Relaxed structures: MoSe2

A uniaxial stress strained a sheet of MoSe2 in its plane, at right angles to a shortest lattice vector. Positive strain is tensile. The atoms and the rest of the lattice relaxed, so that the only stress is the imposed one.

A sheet of MoSe2, +0.5% uniaxial strain in its plane, at right angles to a shortest lattice vector, relaxed in PBEsol (GPAW):
3
Lattice="0 3.2632 0 -2.8431 -1.6316 0 0 0 16.3449" pbc="T T F"
Se -0.947 1.632 6.51
Mo -1.897 0 8.172
Se -0.947 1.632 9.834

A sheet of MoSe2, +1% uniaxial strain in its plane, at right angles to a shortest lattice vector, relaxed in PBEsol (GPAW):
3
Lattice="0 3.26 0 -2.8573 -1.63 0 0 0 16.3449" pbc="T T F"
Se -0.951 1.63 6.512
Mo -1.908 0 8.172
Se -0.951 1.63 9.832

A sheet of MoSe2, +2% uniaxial strain in its plane, at right angles to a shortest lattice vector, relaxed in PBEsol (GPAW):
3
Lattice="0 3.2537 0 -2.8856 -1.6269 0 0 0 16.3449" pbc="T T F"
Se -0.959 1.627 6.517
Mo -1.93 0 8.172
Se -0.959 1.627 9.827

A sheet of MoSe2, +2% uniaxial strain in its plane, at right angles to a shortest lattice vector, other dimensions held, relaxed in PBEsol (GPAW):
3
Lattice="0 3.2666 0 -2.8856 -1.6333 0 0 0 16.3449" pbc="T T F"
Se -0.959 1.633 6.519
Mo -1.929 0 8.172
Se -0.959 1.633 9.825
